Relaxed structures: Ba2WO5

A uniaxial stress strained Ba2WO5 along [001]. Positive strain is tensile. The atoms and the rest of the lattice relaxed, so that the only stress is the imposed one.

Ba2WO5 (Pnma), relaxed in r2SCAN+D3(BJ)-ATM+SOC:
{"group": "Pnma", "cell": {"a": 7.39, "b": 5.72, "c": 11.501}, "sites": [["Ba", "4c", 0.0212, 0.25, 0.7853], ["Ba", "4c", 0.1763, 0.75, 0.5842], ["O", "4a", 0, 0, 0], ["O", "4c", 0.0255, 0.75, 0.8051], ["O", "4c", 0.2237, 0.25, 0.5903], ["O", "8d", 0.1765, 0.0098, 0.385], ["W", "4c", 0.1781, 0.75, 0.9339]]}

Ba2WO5 (Pnma), +1% uniaxial strain along [001], relaxed in r2SCAN:
{"group": "Pnma", "cell": {"a": 7.397, "b": 5.721, "c": 11.65}, "sites": [["Ba", "4c", 0.0225, 0.25, 0.7864], ["Ba", "4c", 0.1752, 0.75, 0.5841], ["O", "4a", 0, 0, 0], ["O", "4c", 0.0265, 0.75, 0.8068], ["O", "4c", 0.2249, 0.25, 0.5903], ["O", "8d", 0.1761, 0.0101, 0.3867], ["W", "4c", 0.1779, 0.75, 0.935]]}

Ba2WO5 (Pnma), +1% uniaxial strain along [001], relaxed in PBEsol:
{"group": "Pnma", "cell": {"a": 7.338, "b": 5.677, "c": 11.551}, "sites": [["Ba", "4c", 0.0237, 0.25, 0.7867], ["Ba", "4c", 0.1759, 0.75, 0.584], ["O", "4a", 0, 0, 0], ["O", "4c", 0.0265, 0.75, 0.8053], ["O", "4c", 0.2249, 0.25, 0.5921], ["O", "8d", 0.1731, 0.0076, 0.3869], ["W", "4c", 0.179, 0.75, 0.9351]]}

Ba2WO5 (Pnma), +2% uniaxial strain along [001], relaxed in r2SCAN:
{"group": "Pnma", "cell": {"a": 7.377, "b": 5.706, "c": 11.765}, "sites": [["Ba", "4c", 0.023, 0.25, 0.7871], ["Ba", "4c", 0.1736, 0.75, 0.5838], ["O", "4a", 0, 0, 0], ["O", "4c", 0.0263, 0.75, 0.8081], ["O", "4c", 0.2248, 0.25, 0.5898], ["O", "8d", 0.1756, 0.0098, 0.3876], ["W", "4c", 0.1776, 0.75, 0.9357]]}

Ba2WO5 (Pnma), +2% uniaxial strain along [001], relaxed in PBEsol:
{"group": "Pnma", "cell": {"a": 7.318, "b": 5.663, "c": 11.665}, "sites": [["Ba", "4c", 0.0245, 0.25, 0.7874], ["Ba", "4c", 0.1743, 0.75, 0.5838], ["O", "4a", 0, 0, 0], ["O", "4c", 0.0265, 0.75, 0.8067], ["O", "4c", 0.2249, 0.25, 0.5917], ["O", "8d", 0.1725, 0.0074, 0.3878], ["W", "4c", 0.1788, 0.75, 0.9358]]}

Ba2WO5 (Pnma), +3% uniaxial strain along [001], relaxed in r2SCAN:
{"group": "Pnma", "cell": {"a": 7.359, "b": 5.693, "c": 11.881}, "sites": [["Ba", "4c", 0.0237, 0.25, 0.7879], ["Ba", "4c", 0.1723, 0.75, 0.5835], ["O", "4a", 0, 0, 0], ["O", "4c", 0.026, 0.75, 0.8096], ["O", "4c", 0.2249, 0.25, 0.5893], ["O", "8d", 0.1752, 0.0095, 0.3885], ["W", "4c", 0.1774, 0.75, 0.9363]]}

Ba2WO5 (Pnma), +3% uniaxial strain along [001], relaxed in PBEsol:
{"group": "Pnma", "cell": {"a": 7.301, "b": 5.649, "c": 11.78}, "sites": [["Ba", "4c", 0.0253, 0.25, 0.7882], ["Ba", "4c", 0.173, 0.75, 0.5835], ["O", "4a", 0, 0, 0], ["O", "4c", 0.0264, 0.75, 0.8082], ["O", "4c", 0.2251, 0.25, 0.5913], ["O", "8d", 0.172, 0.0071, 0.3888], ["W", "4c", 0.1786, 0.75, 0.9365]]}

Ba2WO5 (Pnma), +3% uniaxial strain along [001], relaxed in r2SCAN+D3(BJ)-ATM+SOC:
{"group": "Pnma", "cell": {"a": 7.33, "b": 5.676, "c": 11.846}, "sites": [["Ba", "4c", 0.0225, 0.25, 0.7872], ["Ba", "4c", 0.1718, 0.75, 0.5833], ["O", "4a", 0, 0, 0], ["O", "4c", 0.0249, 0.75, 0.8091], ["O", "4c", 0.2234, 0.25, 0.5887], ["O", "8d", 0.175, 0.0089, 0.3876], ["W", "4c", 0.1774, 0.75, 0.9358]]}

Ba2WO5 (Pnma), +3% uniaxial strain along [001], other dimensions held, relaxed in r2SCAN:
{"group": "Pnma", "cell": {"a": 7.422, "b": 5.735, "c": 11.881}, "sites": [["Ba", "4c", 0.0259, 0.25, 0.7889], ["Ba", "4c", 0.174, 0.75, 0.5838], ["O", "4a", 0, 0, 0], ["O", "4c", 0.0286, 0.75, 0.8098], ["O", "4c", 0.228, 0.25, 0.5906], ["O", "8d", 0.1757, 0.0111, 0.39], ["W", "4c", 0.1776, 0.75, 0.937]]}

Ba2WO5 (Pnma), +3% uniaxial strain along [001], other dimensions held, relaxed in PBEsol:
{"group": "Pnma", "cell": {"a": 7.362, "b": 5.691, "c": 11.78}, "sites": [["Ba", "4c", 0.0278, 0.25, 0.7895], ["Ba", "4c", 0.1747, 0.75, 0.584], ["O", "4a", 0, 0, 0], ["O", "4c", 0.0292, 0.75, 0.8084], ["O", "4c", 0.2283, 0.25, 0.5927], ["O", "8d", 0.1725, 0.0086, 0.3904], ["W", "4c", 0.1789, 0.75, 0.9373]]}
